ScPt2Sn (P4/mmm)

ScPt2Sn was derived from ScIr2Sn (P4/mmm) by replacing Ir by Pt.

Our DFT code relaxed the cell in r2SCAN, with our DFT code's soft PAW datasets, plane waves to 500 eV, Gaussian smearing of 0.1 eV. A copy was also relaxed with the hybrid HSE06 (our DFT code).

Computing times, on virtual CPUs of a shared AMD EPYC server
Method | k-points | One run
r2SCAN (our DFT code) | 9×9×11 | 22 s on 1 CPU
OFR2 (VASP) | 9×9×11 | not given
SCAN (VASP) | 9×9×11 | not given
HSE06 (our DFT code) | 7×7×9 | 25 s on 4 CPUs
HISS+SOC (our DFT code) | 7×7×9 | 59 s on 12 CPUs
One run is the wall time to compute the 4-atom cell from scratch, at fixed geometry with those k-points, plus any analysis of its bands, orbitals and charges, which differs between methods.

A machine-learned potential finds that this structure, once disturbed, distorts and gains at least 6 meV per atom. The plasma energy is the unscreened one, from the bands' slopes on the Fermi surface, which was sampled on a fine grid of its own, and not on the k-mesh. It is not the plasmon's energy, which is shifted by transitions between bands. Among metals that have been measured, Drude fits to optical data mostly come within 10% of such values for simple and noble metals. They are up to about 40% lower for transition metals and their compounds, and lower still for strongly correlated ones. The mean over directions is a root mean square, and can be far from the value in any one direction: here the values in the basal plane and along c differ by a factor of up to 1.5. Spin-orbit coupling can matter with Pt: in tests on metals with 5d elements, it lowered the plasma energy by 5% typically and 17% at most. The product ρλ of resistivity and mean free path follows from the Fermi surface alone, which was sampled on a fine grid of its own, and not on the k-mesh. It assumes one mean free path λ for all electrons, and gives neither ρ nor λ by itself. The smaller it is, the less resistivity a thin film's or wire's surfaces add. As a guide to real films it is rough: among metals that have been measured, fits to resistivity against thickness match it for some, and are larger for most, at times tenfold. The mean over directions is a harmonic one, and can be far from the value in any one direction: here the values in the basal plane and along c differ by a factor of up to 1.9. Spin-orbit coupling can matter with Pt: in tests on W and Pt, it raised ρλ by 10 to 25%. HSE06 tends to make a metal's bands too wide and its moments too large, so a GGA is often nearer to measurement.

Property | Method and value
Formation energy (eV/atom) | r2SCAN gives −0.884, HSE06 gives −0.983
Volume per atom (Å³) | r2SCAN gives 17.80, HSE06 gives 17.76
Drude plasma energy (mean over directions), in eV | r2SCAN gives 5.89
Resistivity times mean free path, ρλ (mean over directions), in 10⁻¹⁶ Ω m² | r2SCAN gives 10.6

It has no band gap in r2SCAN, and the states at the Fermi level are mainly Pt d and Sc d. It has none in HSE06 or HISS+SOC either.

At 0 K, PBEsol in our DFT code finds it unstable, with imaginary vibration at the zone centre (down to 34i cm⁻¹), though local-orbital LDA in the program SIESTA finds no imaginary vibration at the zone centre.

The crystal is tetragonal (P4/mmm). Its primitive cell in fractional coordinates:
a, b, c = 4.418, 4.418, 3.647 Å; α, β, γ = 90°, 90°, 90°
Sc 0 0 0
Sn 0.5 0.5 0
Pt 0 0.5 0.5
Pt 0.5 0 0.5